Relaxed structures: ScAlN2

In ScAlN2, one Al atom in 7 was replaced by Si, Ga or Sn. All runs used one cell of 28 atoms, in which the atoms and the lattice relaxed.

Si substituting for Al in ScAlN2 (R-3m), 1 in 7, relaxed in PBEsol (VASP):
{"group": "R-3", "cell": {"a": 7.965, "c": 14.722}, "sites": [["Al", "18f", 0.0477, 0.81, 0.6664], ["N", "6c", 0, 0, 0.2576], ["N", "18f", 0.0444, 0.8166, 0.9264], ["N", "18f", 0.0486, 0.8092, 0.4097], ["Sc", "3b", 0, 0, 0.5], ["Sc", "18f", 0.0468, 0.8078, 0.1681], ["Si", "3a", 0, 0, 0]]}

Ga substituting for Al in ScAlN2 (R-3m), 1 in 7, relaxed in PBEsol (VASP):
{"group": "R-3", "cell": {"a": 8.054, "c": 14.708}, "sites": [["Al", "18f", 0.046, 0.2361, 0.1669], ["Ga", "3b", 0, 0, 0.5], ["N", "6c", 0, 0, 0.2442], ["N", "18f", 0.0472, 0.2375, 0.9102], ["N", "18f", 0.0491, 0.2439, 0.4223], ["Sc", "3a", 0, 0, 0], ["Sc", "18f", 0.0484, 0.2382, 0.6659]]}

Sn substituting for Al in ScAlN2 (R-3m), 1 in 7, relaxed in PBEsol (VASP):
{"group": "R-3", "cell": {"a": 8.081, "c": 14.886}, "sites": [["Al", "18f", 0.0429, 0.2313, 0.1668], ["N", "6c", 0, 0, 0.2431], ["N", "18f", 0.0465, 0.2374, 0.9095], ["N", "18f", 0.05, 0.247, 0.422], ["Sc", "3a", 0, 0, 0], ["Sc", "18f", 0.0505, 0.241, 0.6681], ["Sn", "3b", 0, 0, 0.5]]}
